Mg4CuTl (I422)

Mg4CuTl was built from Mg4PdAl (I422) by replacing Al by Tl, then replacing Pd by Cu.

How was it computed?
Our DFT code relaxed the cell in r2SCAN, with our DFT code's soft PAW datasets, plane waves to 500 eV, Gaussian smearing of 0.1 eV. A copy was also relaxed with the hybrid HSE06 (our DFT code), PBEsol (our DFT code) and the machine-learned potential PET-OMat-S.

Computing times, on virtual CPUs of a shared AMD EPYC server
Method | k-points | One run
r2SCAN (our DFT code) | 9×9×9 | 61 s on 1 CPU
PBEsol (our DFT code) | 9×9×9 | 42 s on 1 CPU
HLE17 (VASP) | 9×9×9 | not given
r2SCAN+rVV10 (our DFT code) | 9×9×9 | 43 s on 1 CPU
HSE06 (our DFT code) | 7×7×7 | 40 s on 6 CPUs
PET-OMat-S | n/a | under 1 s on 1 CPU
One run is the wall time to compute the 6-atom cell from scratch, at fixed geometry with those k-points, plus any analysis of its bands, orbitals and charges, which differs between methods.

HSE06 tends to make a metal's bands too wide and its moments too large, so a GGA is often nearer to measurement. The density of states is a broadened average over interpolated bands, and can be 20% or more from the value at the Fermi level itself.

Where are the atoms?
data_Mg4CuTl
_symmetry_space_group_name_H-M 'I422'
_symmetry_Int_Tables_number 97
_cell_length_a 6.808
_cell_length_b 6.808
_cell_length_c 5.417
_cell_angle_alpha 90
_cell_angle_beta 90
_cell_angle_gamma 90
loop_
_atom_site_label
_atom_site_fract_x
_atom_site_fract_y
_atom_site_fract_z
Mg1 0.1601 0.3399 0.25
Tl1 0 0 0.5
Cu1 0 0 0

What is known of its stability?
At 0 K, r2SCAN finds no imaginary vibration at the zone centre.

What does the calculation predict?
Property | r2SCAN | HSE06 | PBEsol | PET-OMat-S
Formation energy (eV/atom) | 0.019 | −0.001 | 0.004 | 0.025
Volume per atom (Å³) | 20.92 | 21.39 | 20.80 | 21.39
Bulk modulus (GPa) | n/a | 47 | 49 | 46
Density of states at E_F (states/eV per atom) | 0.36 | 0.37 | 0.39 | n/a
Highest phonon at Γ (cm⁻¹) | 256 | 232 | 249 | 239

It has no band gap in r2SCAN, and the states at the Fermi level are mainly Mg p, Mg s and Tl p. It has none in HSE06 either.